Relaxed structures: GaAl2PAs2

One point defect at a time was put into strained GaAl2PAs2: As vacancy (next to 4 Al); As vacancy (next to 3 Al and 1 Ga); Al-on-As antisite (next to 3 Al and 1 Ga). The perfect cell has 24 atoms. Its lattice was held, and the atoms relaxed.

GaAl2PAs2 (P3m1), under +1.5% of biaxial strain in the (0001) plane (on the ordered crystal's own axes), relaxed in PBE (VASP):
{"group": "P3m1", "cell": {"a": 4.063, "c": 9.734}, "sites": [["Al", "1b", "1/3", "2/3", 0.3325], ["Al", "1c", "2/3", "1/3", 0.672], ["As", "1a", 0, 0, 0.2487], ["As", "1b", "1/3", "2/3", 0.5874], ["Ga", "1a", 0, 0, 0.9928], ["P", "1c", "2/3", "1/3", 0.9166]]}

A neutral As vacancy (next to 4 Al) in GaAl2PAs2 (P3m1), under +1.5% of biaxial strain in the (0001) plane (on the ordered crystal's own axes), 24-atom cell, spin-polarized, relaxed in PBE (VASP):
{"group": "P3m1", "cell": {"a": 8.125, "c": 9.734}, "sites": [["Al", "1a", 0, 0, 0.6205], ["Al", "1c", "2/3", "1/3", 0.3236], ["Al", "3d", 0.1628, 0.3255, 0.3393], ["Al", "3d", 0.5013, 0.0026, 0.6713], ["As", "1b", "1/3", "2/3", 0.7553], ["As", "3d", 0.3219, 0.1609, 0.7439], ["As", "3d", 0.5013, 0.0026, 0.4154], ["Ga", "1b", "1/3", "2/3", 0.0161], ["Ga", "3d", 0.328, 0.164, 0.0037], ["P", "1c", "2/3", "1/3", 0.0758], ["P", "3d", 0.164, 0.3281, 0.0918]]}

A neutral As vacancy (next to 3 Al and 1 Ga) in GaAl2PAs2 (P3m1), under +1.5% of biaxial strain in the (0001) plane (on the ordered crystal's own axes), 24-atom cell, spin-polarized, relaxed in PBE (VASP):
{"group": "P3m1", "cell": {"a": 8.125, "c": 9.734}, "sites": [["Al", "1a", 0, 0, 0.6634], ["Al", "1c", "2/3", "1/3", 0.3346], ["Al", "3d", 0.1683, 0.3365, 0.324], ["Al", "3d", 0.5007, 0.0015, 0.6747], ["As", "1a", 0, 0, 0.4069], ["As", "3d", 0.0041, 0.5021, 0.4183], ["As", "3d", 0.3299, 0.165, 0.7564], ["Ga", "1b", "1/3", "2/3", 0.9583], ["Ga", "3d", 0.3286, 0.1643, 0.0144], ["P", "1c", "2/3", "1/3", 0.0877], ["P", "3d", 0.1703, 0.3406, 0.0782]]}

A neutral Al-on-As antisite (next to 3 Al and 1 Ga) in GaAl2PAs2 (P3m1), under +1.5% of biaxial strain in the (0001) plane (on the ordered crystal's own axes), 24-atom cell, relaxed in PBE (VASP):
{"group": "P3m1", "cell": {"a": 8.125, "c": 9.734}, "sites": [["Al", "1a", 0, 0, 0.7588], ["Al", "1b", "1/3", "2/3", 0.3202], ["Al", "1c", "2/3", "1/3", 0.6687], ["Al", "3d", 0.1722, 0.3444, 0.6597], ["Al", "3d", 0.3365, 0.1682, 0.3297], ["As", "1c", "2/3", "1/3", 0.4174], ["As", "3d", 0.1681, 0.3363, 0.4075], ["As", "3d", 0.5009, 0.0017, 0.754], ["Ga", "1a", 0, 0, 0.0107], ["Ga", "3d", 0.5011, 0.0021, 0.0105], ["P", "1b", "1/3", "2/3", 0.0785], ["P", "3d", 0.3354, 0.1677, 0.0872]]}
